Monoclinic As3SbSe3Te3 from first principles

As3SbSe3Te3 was modelled from Bi3SbSe3Te3 (Cm; itself made from Bi2Te3 by substitution) by replacing Bi by As.

Method
PBEsol: plane-wave DFT (GPAW), gave the structure

Computing times, on virtual CPUs of a shared server
Method | k-points | One run
PBEsol (GPAW) | 8×5×8 | 7.6 min on 8 CPUs
One run is the wall time to compute the 10-atom cell from scratch, at fixed geometry with those k-points, plus any analysis of its bands, orbitals and charges, which differs between methods.

A machine-learned potential finds that this structure, once disturbed, distorts and gains at least 6 meV per atom.

Structure
data_As3SbSe3Te3
_symmetry_space_group_name_H-M 'Cm'
_symmetry_Int_Tables_number 8
_cell_length_a 19.233
_cell_length_b 3.966
_cell_length_c 6.841
_cell_angle_alpha 90
_cell_angle_beta 98.22
_cell_angle_gamma 90
loop_
_atom_site_label
_atom_site_fract_x
_atom_site_fract_y
_atom_site_fract_z
Se1 0.8232 0 0.5847
Se2 0.6657 0 0.8948
Se3 0.505 0 0.4981
Sb1 0.4091 0 0.7783
Te1 0.0037 0 0.0197
Te2 0.3165 0 0.1064
Te3 0.1845 0 0.4176
As1 0.0885 0 0.6981
As2 0.6044 0 0.2021
As3 0.8994 0 0.3002

Sb has 3 Se at 2.79 to 2.84 and 3 Te at 3.02 to 3.06 Å.

Properties
Property | PBEsol
Formation energy (eV/atom) | −0.081
Volume per atom (Å³) | 25.82

It has no band gap in PBEsol. The machine-learned potential SevenNet-l3i5 has no result, as it relaxes the crystal to another structure.